Relaxed structures: Sr5InGa5

One point defect at a time was put into Sr5InGa5: Ga vacancy (4-fold site); Sr interstitial. The perfect cell has 33 atoms. Its lattice was held, and the atoms relaxed.

A neutral Ga vacancy (4-fold site) in Sr5InGa5 (P-6m2), 33-atom cell, relaxed in r2SCAN:
{"group": "Amm2", "cell": {"a": 10.482, "b": 17.507, "c": 10.108}, "sites": [["Ga", "4c", 0.3331, 0, 0.0073], ["Ga", "4e", 0.5, 0.0756, 0.4153], ["Ga", "4e", 0.5, 0.0925, 0.9041], ["Ga", "4e", 0.5, 0.166, 0.6744], ["Ga", "4e", 0.5, 0.2437, 0.9082], ["Ga", "8f", 0.3137, 0.1669, 0.4964], ["In", "2a", 0, 0, 0.6743], ["In", "4d", 0, 0.1685, 0.171], ["Sr", "2a", 0, 0, 0.0066], ["Sr", "4c", 0.1977, 0, 0.3386], ["Sr", "4c", 0.3297, 0, 0.6685], ["Sr", "4d", 0, 0.167, 0.5018], ["Sr", "8f", 0.1983, 0.169, 0.8305], ["Sr", "8f", 0.3322, 0.1645, 0.164]]}

A neutral Ga vacancy (4-fold site) in Sr5InGa5 (P-6m2), 33-atom cell, relaxed in PBEsol:
{"group": "Amm2", "cell": {"a": 10.376, "b": 17.289, "c": 9.982}, "sites": [["Ga", "4c", 0.3262, 0, 0.0071], ["Ga", "4e", 0.5, 0.0765, 0.4129], ["Ga", "4e", 0.5, 0.0911, 0.9047], ["Ga", "4e", 0.5, 0.1659, 0.6733], ["Ga", "4e", 0.5, 0.2445, 0.9086], ["Ga", "8f", 0.3089, 0.167, 0.4969], ["In", "2a", 0, 0, 0.674], ["In", "4d", 0, 0.168, 0.1723], ["Sr", "2a", 0, 0, 0.0067], ["Sr", "4c", 0.1962, 0, 0.3386], ["Sr", "4c", 0.3306, 0, 0.6671], ["Sr", "4d", 0, 0.1673, 0.5026], ["Sr", "8f", 0.1985, 0.1683, 0.831], ["Sr", "8f", 0.3324, 0.1651, 0.1641]]}

A neutral Sr interstitial in Sr5InGa5 (P-6m2), 33-atom cell, relaxed in r2SCAN:
34
Lattice="-8.7536 5.0539 0 0 -10.1078 0 0 0 10.4818" pbc="T T T"
Sr -0.906 -8.809 0
In -5.144 -6.79 0
Sr -2.762 -4.807 0
In -2.799 -1.538 0
In -8.52 -0.951 0
Sr -5.612 0.127 0
Sr -8.134 3.748 0
Sr -5.87 -3.309 2.048
Sr -0.121 -3.554 2.402
Sr -3.209 1.79 2.404
Ga -0.071 0.039 3.07
Ga -3.037 -5.01 3.328
Ga -5.926 -0.006 3.329
Sr -0.067 -6.779 3.494
Sr -5.973 -6.657 3.495
Sr -2.983 -1.643 3.45
Ga -3.013 -6.815 5.241
Ga -7.348 -4.163 5.241
Ga -4.633 -4.101 5.241
Ga -1.472 -4.11 5.241
Ga -5.937 -1.842 5.241
Ga -0.094 -1.66 5.241
Ga -7.479 0.917 5.241
Ga -4.363 0.899 5.241
Ga -1.553 0.866 5.241
Sr -0.067 -6.779 6.988
Sr -5.973 -6.657 6.987
Sr -2.983 -1.643 7.032
Ga -3.037 -5.01 7.153
Ga -5.926 -0.006 7.153
Ga -0.071 0.039 7.412
Sr -0.121 -3.554 8.08
Sr -3.209 1.79 8.078
Sr -5.87 -3.309 8.434

A neutral Sr interstitial in Sr5InGa5 (P-6m2), 33-atom cell, relaxed in PBEsol:
34
Lattice="-8.6444 4.9909 0 0 -9.9817 0 0 0 10.3763" pbc="T T T"
Sr -0.871 -8.656 0
In -5.023 -6.686 0
Sr -2.695 -4.712 0
In -2.709 -1.489 0
In -8.367 -0.894 0
Sr -5.494 0.137 0
Sr -7.995 3.697 0
Sr -5.809 -3.276 2.014
Sr -0.135 -3.49 2.387
Sr -3.158 1.745 2.39
Ga -0.09 0.026 2.995
Ga -3.011 -4.962 3.229
Ga -5.871 -0.009 3.229
Sr -2.964 -1.634 3.423
Sr -0.074 -6.693 3.456
Sr -5.901 3.399 3.457
Ga -2.99 -6.717 5.188
Ga -7.272 -4.121 5.188
Ga -4.564 -4.067 5.188
Ga -1.485 -4.083 5.188
Ga -5.872 -1.802 5.188
Ga -0.097 -1.644 5.188
Ga -7.38 0.887 5.188
Ga -4.346 0.872 5.188
Ga -1.54 0.855 5.188
Sr -0.074 -6.693 6.92
Sr -5.901 3.399 6.92
Sr -2.964 -1.634 6.953
Ga -3.011 -4.962 7.148
Ga -5.871 -0.009 7.148
Ga -0.09 0.026 7.382
Sr -0.135 -3.49 7.989
Sr -3.158 1.745 7.987
Sr -5.809 -3.276 8.362
